Relaxed structures: Nb2N

The amount of B in Nb2N was varied, by putting it in place of one N atom (site 2 of 2) in cells of 27 and 18 atoms. In each cell the atoms and the lattice relaxed.

B substituting for N (site 2 of 2) in Nb2N (P-31m), 11.1% B, relaxed in PBEsol (VASP):
{"group": "R-3m", "cell": {"a": 9.172, "c": 14.838}, "sites": [["B", "3a", 0, 0, 0], ["N", "6c", 0, 0, 0.3328], ["N", "18g", 0, 0.3302, 0.5], ["Nb", "18h", 0.1059, 0.553, 0.582], ["Nb", "18h", 0.1104, 0.5552, 0.9171], ["Nb", "18h", 0.1107, 0.2214, 0.5838]]}

B substituting for N (site 2 of 2) in Nb2N (P-31m), 16.7% B, relaxed in PBEsol (VASP):
{"group": "P-31m", "cell": {"a": 5.309, "c": 9.904}, "sites": [["B", "1a", 0, 0, 0], ["N", "1b", 0, 0, 0.5], ["N", "4h", "1/3", "2/3", 0.2543], ["Nb", "6k", 0, 0.3336, 0.3764], ["Nb", "6k", 0, 0.3405, 0.872]]}
